Crystal record: MgGeO2 (Pmn21)

This crystal was derived from MgZnO2 (Pmn21; itself made from ZnO by substitution) by replacing Zn by Ge.

Method
VASP relaxed the cell in PBEsol, with PBE PAW potentials (O, Mg, Ge_d), a 520 eV cutoff, Gaussian smearing of 0.1 eV. A copy was also relaxed with the machine-learned potential SevenNet-0.

Computing times, on virtual CPUs of a shared server
Method | k-points | One run
PBEsol (VASP) | 11×6×7 | 5.3 min on 1 CPU
SevenNet-0 | n/a | under 1 s on 1 CPU
One run is the wall time to compute the 8-atom cell from scratch, at fixed geometry with those k-points, plus any analysis of its bands, orbitals and charges, which differs between methods.

An atom moved by 0.9 Å as the cell relaxed, so its bonds may not be those that it was built with. The cell's proportions changed by 31% as it relaxed. A machine-learned potential finds that this structure, once disturbed, distorts and gains at least 193 meV per atom.

Properties
Property | Method and value
Band gap (eV) | PBEsol gives 1.02
Formation energy (eV/atom) | PBEsol gives −1.754, SevenNet-0 gives −1.762
Volume per atom (Å³) | PBEsol gives 15.61, SevenNet-0 gives 17.70
Harmonic-mean electron mass (m_e) | PBEsol gives 0.642
Harmonic-mean hole mass (m_e) | PBEsol gives 1.11

In PBEsol the gap is indirect; the valence edge is mainly O p, Ge s and Ge p; the conduction edge is mainly Ge p and O p.

Stability
At 0 K, SevenNet-0 finds it unstable, with imaginary vibration at the zone centre (down to 65i cm⁻¹).

Structure
The crystal is orthorhombic (Pmn21). Its primitive cell in extended XYZ format, in Å:
8
Lattice="3.3106 0 0 0 7.3265 0 0 0 5.1488" pbc="T T T"
O 1.655 5.807 0.82
O 0 1.519 3.394
O 0 3.116 0.525
O 1.655 4.21 3.099
Mg 0 3.214 2.519
Mg 1.655 4.112 5.093
Ge 1.655 6.113 2.518
Ge 0 1.214 5.093

Mg has 4 O at 1.91 to 2.02 Å.